Relaxed structures: Ir2NiGa

In Ir2NiGa, one Ir atom in 16 was replaced by Fe, Co or Ru. All runs used one cell of 32 atoms, in which the atoms and the lattice relaxed.

Ir2NiGa (Fm-3m), spin-polarized, relaxed in r2SCAN:
{"group": "Fm-3m", "cell": {"a": 5.957}, "sites": [["Ga", "4b", 0, 0, 0.5], ["Ir", "8c", 0.25, 0.25, 0.25], ["Ni", "4a", 0, 0, 0]]}

Ir2NiGa (Fm-3m), spin-polarized, relaxed in PBEsol:
{"group": "Fm-3m", "cell": {"a": 5.93}, "sites": [["Ga", "4b", 0, 0, 0.5], ["Ir", "8c", 0.25, 0.25, 0.25], ["Ni", "4a", 0, 0, 0]]}

Fe substituting for Ir in Ir2NiGa (Fm-3m), 1 in 16, spin-polarized, relaxed in r2SCAN:
{"group": "F-43m", "cell": {"a": 11.899}, "sites": [["Fe", "4a", 0, 0, 0], ["Ga", "16e", 0.1254, 0.1254, 0.8746], ["Ga", "16e", 0.1261, 0.1261, 0.3739], ["Ir", "4b", 0, 0, 0.5], ["Ir", "4c", 0.25, 0.25, 0.25], ["Ir", "4d", 0.25, 0.25, 0.75], ["Ir", "24f", 0, 0, 0.2507], ["Ir", "24g", 0.0004, 0.25, 0.25], ["Ni", "16e", 0.12, 0.12, 0.12], ["Ni", "16e", 0.1248, 0.1248, 0.6248]]}

Fe substituting for Ir in Ir2NiGa (Fm-3m), 1 in 16, spin-polarized, relaxed in PBEsol:
{"group": "F-43m", "cell": {"a": 11.838}, "sites": [["Fe", "4a", 0, 0, 0], ["Ga", "16e", 0.1244, 0.1244, 0.8756], ["Ga", "16e", 0.1259, 0.1259, 0.3741], ["Ir", "4b", 0, 0, 0.5], ["Ir", "4c", 0.25, 0.25, 0.25], ["Ir", "4d", 0.25, 0.25, 0.75], ["Ir", "24f", 0, 0, 0.2513], ["Ir", "24g", 0.0008, 0.25, 0.25], ["Ni", "16e", 0.1204, 0.1204, 0.1204], ["Ni", "16e", 0.1252, 0.1252, 0.6252]]}

Co substituting for Ir in Ir2NiGa (Fm-3m), 1 in 16, spin-polarized, relaxed in r2SCAN:
{"group": "F-43m", "cell": {"a": 11.891}, "sites": [["Co", "4a", 0, 0, 0], ["Ga", "16e", 0.1232, 0.1232, 0.8768], ["Ga", "16e", 0.126, 0.126, 0.374], ["Ir", "4b", 0, 0, 0.5], ["Ir", "4c", 0.25, 0.25, 0.25], ["Ir", "4d", 0.25, 0.25, 0.75], ["Ir", "24f", 0, 0, 0.2514], ["Ir", "24g", 0.0005, 0.25, 0.75], ["Ni", "16e", 0.1213, 0.1213, 0.1213], ["Ni", "16e", 0.125, 0.125, 0.625]]}

Co substituting for Ir in Ir2NiGa (Fm-3m), 1 in 16, spin-polarized, relaxed in PBEsol:
{"group": "F-43m", "cell": {"a": 11.83}, "sites": [["Co", "4a", 0, 0, 0], ["Ga", "16e", 0.1228, 0.1228, 0.8772], ["Ga", "16e", 0.1256, 0.1256, 0.3744], ["Ir", "4b", 0, 0, 0.5], ["Ir", "4c", 0.25, 0.25, 0.25], ["Ir", "4d", 0.25, 0.25, 0.75], ["Ir", "24f", 0, 0, 0.2507], ["Ir", "24g", 0, 0.25, 0.25], ["Ni", "16e", 0.1218, 0.1218, 0.1218], ["Ni", "16e", 0.1253, 0.1253, 0.6253]]}

Ru substituting for Ir in Ir2NiGa (Fm-3m), 1 in 16, spin-polarized, relaxed in r2SCAN:
{"group": "F-43m", "cell": {"a": 11.912}, "sites": [["Ga", "16e", 0.1248, 0.1248, 0.8752], ["Ga", "16e", 0.1253, 0.1253, 0.3747], ["Ir", "4b", 0, 0, 0.5], ["Ir", "4c", 0.25, 0.25, 0.25], ["Ir", "4d", 0.25, 0.25, 0.75], ["Ir", "24f", 0, 0, 0.2507], ["Ir", "24g", 0, 0.25, 0.25], ["Ni", "16e", 0.1237, 0.1237, 0.1237], ["Ni", "16e", 0.1249, 0.1249, 0.6249], ["Ru", "4a", 0, 0, 0]]}

Ru substituting for Ir in Ir2NiGa (Fm-3m), 1 in 16, spin-polarized, relaxed in PBEsol:
{"group": "F-43m", "cell": {"a": 11.853}, "sites": [["Ga", "16e", 0.1248, 0.1248, 0.8752], ["Ga", "16e", 0.125, 0.125, 0.375], ["Ir", "4b", 0, 0, 0.5], ["Ir", "4c", 0.25, 0.25, 0.25], ["Ir", "4d", 0.25, 0.25, 0.75], ["Ir", "24f", 0, 0, 0.2498], ["Ir", "24g", 0.0003, 0.25, 0.25], ["Ni", "16e", 0.1242, 0.1242, 0.1242], ["Ni", "16e", 0.1249, 0.1249, 0.6249], ["Ru", "4a", 0, 0, 0]]}
